Relaxed structures: ScTlSe2

Films of ScTlSe2 with (11-20) faces were cut to different thicknesses. Each has the bulk's composition, and bare surfaces. Indices refer to the conventional cell of the ordered crystal (R-3m). The in-plane lattice was held at the bulk's, and all atoms relaxed.

The (11-20) surface of ScTlSe2 (R-3m), 5.8 Å film, relaxed in PBEsol (VASP):
12
Lattice="7.9133 -0.001 0 -1.9226 6.4781 0 0 0 16.8949" pbc="T T F"
Tl 3.957 -0.001 6.286
Se 0.967 1.628 6.439
Se 5.023 4.849 6.439
Sc -0.961 3.239 6.808
Sc 0 0 8.447
Se 5.704 1.584 8.447
Tl 2.995 3.239 8.447
Se 0.287 4.893 8.447
Sc -0.961 3.239 10.087
Se 0.967 1.628 10.456
Se 5.023 4.849 10.456
Tl 3.957 -0.001 10.609
